Crystal record: RbLi2P (R-3m)

This crystal was derived from RbLi2Sb (R-3m) by replacing Sb by P.

How was it computed?
We optimised the atoms and lattice with plane-wave PBEsol in VASP, keeping the symmetry. We then ran the hybrid HSE06 (VASP) on the result.

Computing times, on virtual CPUs of a shared AMD EPYC server
Method | k-points | One run
PBEsol (VASP) | 7×7×7 | 28 s on 1 CPU
r2SCAN (VASP) | 7×7×7 | 2.1 min on 1 CPU
MN15-L (VASP) | 7×7×7 | 11 min on 1 CPU
sX-LDA (VASP) | 4×4×4 | 3.7 min on 2 CPUs
HSE06 (VASP) | 4×4×4 | 2.7 min on 2 CPUs
RPA@r2SCAN (VASP) | n/a | 85 min on 8 CPUs
One run is the wall time to compute the 4-atom cell from scratch, at fixed geometry with those k-points, plus any analysis of its bands, orbitals and charges, which differs between methods. Semilocal runs correct the energies, forces and stresses of HSE06 (VASP) for a coarse k-mesh, and a single run's time leaves them out. The RPA's time for a cell covers about twenty starts of its program, on the primitive cell and several k-meshes, which count as one run.

The formation energy's elemental references include orthorhombic P. For the thermal conductivity, force constants were fitted to randomly displaced supercells, with k-meshes of their own, for the phonons' Boltzmann equation with three-phonon, four-phonon and isotope scattering. The crystal is perfect, ordered and at its 0 K volume, and conduction and scattering by electrons are left out. With PBEsol, half of about 90 measured crystals came within a fifth and nine in ten within a factor of 1.7, not counting the softest and most anharmonic, for which no value is given. Heat that tunnels between modes is added, by Wigner's formula. A random alloy can conduct several times less than an ordered one, and tens of times less if its masses differ widely. A learned potential lacks long-range dipole forces, and is typically 10 to 25% from DFT. The HSE06 k-mesh is coarse, which can put its gap about 0.05 eV off.

Where are the atoms?
data_RbLi2P
_symmetry_space_group_name_H-M 'R-3m'
_symmetry_Int_Tables_number 166
_cell_length_a 4.313
_cell_length_b 4.313
_cell_length_c 17.238
_cell_angle_alpha 90
_cell_angle_beta 90
_cell_angle_gamma 120
loop_
_atom_site_label
_atom_site_fract_x
_atom_site_fract_y
_atom_site_fract_z
Li1 0 0 0.1837
Rb1 0 0 0
P1 0 0 0.5

What is known of its stability?
At 0 K, PBEsol finds no imaginary vibration at the zone centre. The RPA's numerical error is about 5 meV per atom in a crystal with a clear gap and 15 in one without, or at times three times that, so it doesn't resolve smaller differences. In RPA@r2SCAN (VASP), at the PBEsol geometry and so with some strain energy, this crystal's formation energy from the elements is −0.655 eV/atom.

What does the calculation predict?
Property | PBEsol | HSE06
Band gap (eV) | 0.50 | 1.27
Formation energy (eV/atom) | −0.533 | n/a
Volume per atom (Å³) | 23.14 | n/a
Mean lattice thermal conductivity at 300 K (W/(m K)) | 2.54 | n/a

In PBEsol the gap is direct; the valence edge is mainly P p; the conduction edge is mainly Rb s and P s.